Relaxed structures: CuAlTe2

In CuAlTe2, one Cu atom in 8 was replaced by Pd, Pt or Pb. All runs used one cell of 32 atoms, in which the atoms and the lattice relaxed.

CuAlTe2 (I-42d), relaxed in GAM (VASP):
{"group": "I-42d", "cell": {"a": 6.23, "c": 12.255}, "sites": [["Al", "4b", 0, 0, 0.5], ["Cu", "4a", 0, 0, 0], ["Te", "8d", 0.249, 0.75, 0.625]]}

CuAlTe2 (I-42d), relaxed in r2SCAN+SOC (our DFT code):
{"group": "I-42d", "cell": {"a": 6.046, "c": 12.001}, "sites": [["Al", "4b", 0, 0, 0.5], ["Cu", "4a", 0, 0, 0], ["Te", "8d", 0.2418, 0.75, 0.125]]}

Pd substituting for Cu in CuAlTe2 (I-42d), 1 in 8, relaxed in r2SCAN (our DFT code):
{"group": "I-4", "cell": {"a": 8.534, "c": 24.177}, "sites": [["Al", "4e", 0, 0, 0.2514], ["Al", "4f", 0, 0.5, 0.0006], ["Al", "8g", 0.2485, 0.7497, 0.125], ["Cu", "2a", 0, 0, 0], ["Cu", "2c", 0, 0.5, 0.25], ["Cu", "2d", 0, 0.5, 0.75], ["Cu", "8g", 0.2471, 0.7516, 0.8741], ["Pd", "2b", 0, 0, 0.5], ["Te", "8g", 0.0035, 0.7543, 0.9378], ["Te", "8g", 0.0037, 0.2554, 0.687], ["Te", "8g", 0.004, 0.2526, 0.1885], ["Te", "8g", 0.0071, 0.7507, 0.4353]]}

Pd substituting for Cu in CuAlTe2 (I-42d), 1 in 8, relaxed in PBEsol (our DFT code):
{"group": "I-4", "cell": {"a": 8.466, "c": 24.06}, "sites": [["Al", "4e", 0, 0, 0.2516], ["Al", "4f", 0, 0.5, 0.0006], ["Al", "8g", 0.2484, 0.7493, 0.1249], ["Cu", "2a", 0, 0, 0], ["Cu", "2c", 0, 0.5, 0.25], ["Cu", "2d", 0, 0.5, 0.75], ["Cu", "8g", 0.2462, 0.7519, 0.8739], ["Pd", "2b", 0, 0, 0.5], ["Te", "8g", 0.0053, 0.7563, 0.9378], ["Te", "8g", 0.0056, 0.2577, 0.6869], ["Te", "8g", 0.0059, 0.2545, 0.1887], ["Te", "8g", 0.0099, 0.753, 0.4354]]}

Pd substituting for Cu in CuAlTe2 (I-42d), 1 in 8, relaxed in GAM (VASP):
{"group": "I-4", "cell": {"a": 8.788, "c": 24.67}, "sites": [["Al", "4e", 0, 0, 0.2507], ["Al", "4f", 0, 0.5, 0.0003], ["Al", "8g", 0.2492, 0.7495, 0.1251], ["Cu", "2a", 0, 0, 0], ["Cu", "2c", 0, 0.5, 0.25], ["Cu", "2d", 0, 0.5, 0.75], ["Cu", "8g", 0.2487, 0.7512, 0.8744], ["Pd", "2b", 0, 0, 0.5], ["Te", "8g", 0.0002, 0.7512, 0.1882], ["Te", "8g", 0.0004, 0.7496, 0.6873], ["Te", "8g", 0.001, 0.2502, 0.9376], ["Te", "8g", 0.0019, 0.7477, 0.4359]]}

Pt substituting for Cu in CuAlTe2 (I-42d), 1 in 8, relaxed in r2SCAN (our DFT code):
{"group": "I-4", "cell": {"a": 8.523, "c": 24.207}, "sites": [["Al", "4e", 0, 0, 0.251], ["Al", "4f", 0, 0.5, 0.0002], ["Al", "8g", 0.2494, 0.2505, 0.375], ["Cu", "2a", 0, 0, 0], ["Cu", "2c", 0, 0.5, 0.25], ["Cu", "2d", 0, 0.5, 0.75], ["Cu", "8g", 0.2467, 0.7516, 0.874], ["Pt", "2b", 0, 0, 0.5], ["Te", "8g", 0.0031, 0.7545, 0.9377], ["Te", "8g", 0.0036, 0.253, 0.1883], ["Te", "8g", 0.0041, 0.2552, 0.6872], ["Te", "8g", 0.0082, 0.7524, 0.4357]]}

Pt substituting for Cu in CuAlTe2 (I-42d), 1 in 8, relaxed in PBEsol (our DFT code):
{"group": "I-4", "cell": {"a": 8.462, "c": 24.073}, "sites": [["Al", "4e", 0, 0, 0.2513], ["Al", "4f", 0, 0.5, 0.0003], ["Al", "8g", 0.2491, 0.2509, 0.3751], ["Cu", "2a", 0, 0, 0], ["Cu", "2c", 0, 0.5, 0.25], ["Cu", "2d", 0, 0.5, 0.75], ["Cu", "8g", 0.2455, 0.7519, 0.8738], ["Pt", "2b", 0, 0, 0.5], ["Te", "8g", 0.0049, 0.7565, 0.9378], ["Te", "8g", 0.0054, 0.2547, 0.1885], ["Te", "8g", 0.0059, 0.2575, 0.687], ["Te", "8g", 0.011, 0.7538, 0.4355]]}

Pt substituting for Cu in CuAlTe2 (I-42d), 1 in 8, relaxed in GAM (VASP):
{"group": "I-4", "cell": {"a": 8.769, "c": 24.713}, "sites": [["Al", "4e", 0, 0, 0.2504], ["Al", "4f", 0, 0.5, 0.5001], ["Al", "8g", 0.2487, 0.2498, 0.3749], ["Cu", "2a", 0, 0, 0], ["Cu", "2c", 0, 0.5, 0.25], ["Cu", "2d", 0, 0.5, 0.75], ["Cu", "8g", 0.2483, 0.7508, 0.8745], ["Pt", "2b", 0, 0, 0.5], ["Te", "8g", 0.0001, 0.7498, 0.6874], ["Te", "8g", 0.0003, 0.7506, 0.1879], ["Te", "8g", 0.0017, 0.2499, 0.9375], ["Te", "8g", 0.0032, 0.7514, 0.4368]]}

Pb substituting for Cu in CuAlTe2 (I-42d), 1 in 8, relaxed in r2SCAN (our DFT code):
{"group": "I-4", "cell": {"a": 8.685, "c": 24.291}, "sites": [["Al", "4e", 0, 0, 0.2558], ["Al", "4f", 0, 0.5, 0.5003], ["Al", "8g", 0.2394, 0.2419, 0.871], ["Cu", "2a", 0, 0, 0], ["Cu", "2c", 0, 0.5, 0.25], ["Cu", "2d", 0, 0.5, 0.75], ["Cu", "8g", 0.2333, 0.7538, 0.8711], ["Pb", "2b", 0, 0, 0.5], ["Te", "8g", 0.0025, 0.2591, 0.6861], ["Te", "8g", 0.0026, 0.7564, 0.9385], ["Te", "8g", 0.0053, 0.7196, 0.4241], ["Te", "8g", 0.0065, 0.2464, 0.1924]]}

Pb substituting for Cu in CuAlTe2 (I-42d), 1 in 8, relaxed in PBEsol (our DFT code):
{"group": "I-4", "cell": {"a": 8.612, "c": 24.165}, "sites": [["Al", "4e", 0, 0, 0.2559], ["Al", "4f", 0, 0.5, 0.5008], ["Al", "8g", 0.2388, 0.242, 0.8709], ["Cu", "2a", 0, 0, 0], ["Cu", "2c", 0, 0.5, 0.25], ["Cu", "2d", 0, 0.5, 0.75], ["Cu", "8g", 0.2332, 0.7541, 0.8711], ["Pb", "2b", 0, 0, 0.5], ["Te", "8g", 0.0052, 0.2615, 0.6863], ["Te", "8g", 0.0052, 0.7587, 0.9384], ["Te", "8g", 0.0077, 0.72, 0.4238], ["Te", "8g", 0.0088, 0.2486, 0.1925]]}

Pb substituting for Cu in CuAlTe2 (I-42d), 1 in 8, relaxed in GAM (VASP):
{"group": "I-4", "cell": {"a": 8.971, "c": 24.891}, "sites": [["Al", "4e", 0, 0, 0.2534], ["Al", "4f", 0, 0.5, 0.5011], ["Al", "8g", 0.2406, 0.2445, 0.8712], ["Cu", "2a", 0, 0, 0], ["Cu", "2c", 0, 0.5, 0.25], ["Cu", "2d", 0, 0.5, 0.75], ["Cu", "8g", 0.235, 0.7514, 0.871], ["Pb", "2b", 0, 0, 0.5], ["Te", "8g", 0.0002, 0.7186, 0.4264], ["Te", "8g", 0.0011, 0.2483, 0.9377], ["Te", "8g", 0.0013, 0.7481, 0.6872], ["Te", "8g", 0.0016, 0.2439, 0.1912]]}

Pb substituting for Cu in CuAlTe2 (I-42d), 1 in 8, relaxed in r2SCAN+SOC (our DFT code):
{"group": "I-4", "cell": {"a": 8.683, "c": 24.297}, "sites": [["Al", "4e", 0, 0, 0.256], ["Al", "4f", 0, 0.5, 0.0007], ["Al", "8g", 0.24, 0.2416, 0.8714], ["Cu", "2a", 0, 0, 0], ["Cu", "2c", 0, 0.5, 0.25], ["Cu", "2d", 0, 0.5, 0.75], ["Cu", "8g", 0.2325, 0.7538, 0.8709], ["Pb", "2b", 0, 0, 0.5], ["Te", "8g", 0.0018, 0.2593, 0.6861], ["Te", "8g", 0.0023, 0.7556, 0.9387], ["Te", "8g", 0.0058, 0.7191, 0.4235], ["Te", "8g", 0.0059, 0.246, 0.1925]]}

Pb substituting for Cu in CuAlTe2 (I-42d), 1 in 8, relaxed in HSE06 (our DFT code):
{"group": "I-4", "cell": {"a": 8.713, "c": 24.279}, "sites": [["Al", "4e", 0, 0, 0.2552], ["Al", "4f", 0, 0.5, 0.5003], ["Al", "8g", 0.2403, 0.2428, 0.8714], ["Cu", "2a", 0, 0, 0], ["Cu", "2c", 0, 0.5, 0.25], ["Cu", "2d", 0, 0.5, 0.75], ["Cu", "8g", 0.2333, 0.7529, 0.8712], ["Pb", "2b", 0, 0, 0.5], ["Te", "8g", 0, 0.7439, 0.6862], ["Te", "8g", 0.0003, 0.2463, 0.9385], ["Te", "8g", 0.0031, 0.7188, 0.4247], ["Te", "8g", 0.0036, 0.2449, 0.1919]]}
